BaPdO3 (C2/m)

The starting structure is a calculated one from the Open Quantum Materials Database.

Our DFT code relaxed the cell in r2SCAN, with our DFT code's soft PAW datasets, plane waves to 500 eV, Gaussian smearing of 0.02 eV. That geometry also served for the hybrid HSE06 (VASP). A copy was also relaxed with PBEsol (our DFT code) and the machine-learned potential MACE-MPA-0.

Computing times, on virtual CPUs of a shared AMD EPYC server
Method | k-points | One run
r2SCAN (our DFT code) | 5×5×5 | 57 s on 1 CPU
PBEsol (our DFT code) | 5×5×5 | 34 s on 1 CPU
r2SCAN+D3(BJ)-ATM (our DFT code) | 5×5×5 | 36 s on 1 CPU
LMBJ (VASP) | 5×5×5 | not given
PBEsol0 (our DFT code) | 3×3×3 | 53 s on 1 CPU
HSE06 (VASP) | 3×3×3 | not given
MACE-MPA-0 | n/a | under 1 s on 1 CPU
One run is the wall time to compute the 10-atom cell from scratch, at fixed geometry with those k-points, plus any analysis of its bands, orbitals and charges, which differs between methods.

data_BaPdO3
_symmetry_space_group_name_H-M 'C2/m'
_symmetry_Int_Tables_number 12
_cell_length_a 10.013
_cell_length_b 5.702
_cell_length_c 5.316
_cell_angle_alpha 90
_cell_angle_beta 100.17
_cell_angle_gamma 90
loop_
_atom_site_label
_atom_site_fract_x
_atom_site_fract_y
_atom_site_fract_z
O1 0.1537 0 0.803
O2 0.0774 0.2297 0.2779
Pd1 0 0 0
Pd2 0 0 0.5
Ba1 0.3321 0 0.2622

Pd has 6 O at 2.01 to 2.02 Å.

Band gap (eV): r2SCAN gives 1.83, HSE06 gives 3.21, PBEsol gives 1.44
Formation energy (eV/atom): r2SCAN gives −1.650, PBEsol gives −1.555, MACE-MPA-0 gives −1.554
Volume per atom (Å³): r2SCAN gives 14.94, PBEsol gives 14.62, MACE-MPA-0 gives 15.64
Mean static permittivity: r2SCAN gives 20.4, PBEsol gives 18.6
Bulk modulus (GPa): PBEsol gives 83, MACE-MPA-0 gives 64
Long-wavelength refractive index: r2SCAN gives 2.32, PBEsol gives 2.41
Shear modulus (GPa): PBEsol gives 31, MACE-MPA-0 gives 26

In r2SCAN the gap is indirect; the valence edge is mainly O p and Pd d; the conduction edge is mainly O p and Pd d.

At 0 K, r2SCAN finds no imaginary vibration at the zone centre.